Relaxed structures: NiAg2Cu4

In NiAg2Cu4, every Ag atom was replaced by Zn or Pt. Each began in the structure of NiAg2Cu4, and the atoms and the lattice relaxed within its symmetry.

NiAg2Cu4 (R3m), spin-polarized, relaxed in PBEsol:
{"group": "R3m", "cell": {"a": 2.649, "c": 44.4}, "sites": [["Ag", "3a", 0, 0, 0.0037], ["Ag", "3a", 0, 0, 0.2807], ["Cu", "3a", 0, 0, 0.1433], ["Cu", "3a", 0, 0, 0.432], ["Cu", "3a", 0, 0, 0.7209], ["Cu", "3a", 0, 0, 0.8546], ["Ni", "3a", 0, 0, 0.5646]]}

NiZn2Cu4 (R3m), held on the lattice of NiAg2Cu4, relaxed in PBEsol:
{"group": "R3m", "cell": {"a": 2.649, "c": 44.4}, "sites": [["Cu", "3a", 0, 0, 0.1437], ["Cu", "3a", 0, 0, 0.4308], ["Cu", "3a", 0, 0, 0.7179], ["Cu", "3a", 0, 0, 0.8566], ["Ni", "3a", 0, 0, 0.5684], ["Zn", "3a", 0, 0, 0.0027], ["Zn", "3a", 0, 0, 0.2799]]}
